Relaxed structures: NiPS3

Shear strain was applied to NiPS3 between [100] and [010]. The strain is the decrease of the right angle between them, in hundredths of a radian. Indices refer to the conventional cell of the ordered crystal (C2/m). Only the atoms relaxed in the strained cells.

NiPS3 (C2/m), +2.25% shear strain between [100] and [010], spin-polarized, relaxed in PBE+D3(BJ) (VASP):
{"group": "P-1", "cell": {"a": 5.694, "b": 5.749, "c": 6.445, "alpha": 72.94, "beta": 81.82, "gamma": 60.98}, "sites": [["Ni", "2i", 0.3341, 0.3335, 0], ["P", "2i", 0.0004, 0.0588, 0.8235], ["S", "2i", 0.0001, 0.2665, 0.2441], ["S", "2i", 0.344, 0.5748, 0.2451], ["S", "2i", 0.3501, 0.0808, 0.7558]]}

NiPS3 (C2/m), +4.5% shear strain between [100] and [010], spin-polarized, relaxed in PBE+D3(BJ) (VASP):
{"group": "P-1", "cell": {"a": 5.638, "b": 5.75, "c": 6.445, "alpha": 72.94, "beta": 82.07, "gamma": 61.96}, "sites": [["Ni", "2i", 0.3345, 0.3342, 0.9999], ["P", "2i", 0.0009, 0.0584, 0.8235], ["S", "2i", 0.0001, 0.2667, 0.244], ["S", "2i", 0.3406, 0.5777, 0.2459], ["S", "2i", 0.3531, 0.0806, 0.7561]]}

NiPS3 (C2/m), +6.75% shear strain between [100] and [010], spin-polarized, relaxed in PBE+D3(BJ) (VASP):
{"group": "P-1", "cell": {"a": 5.583, "b": 5.752, "c": 6.446, "alpha": 72.93, "beta": 82.33, "gamma": 62.94}, "sites": [["Ni", "2i", 0.335, 0.3347, 0.9997], ["P", "2i", 0.0013, 0.0579, 0.8235], ["S", "2i", 0.0002, 0.2669, 0.2437], ["S", "2i", 0.337, 0.5805, 0.2467], ["S", "2i", 0.3561, 0.0806, 0.7563]]}
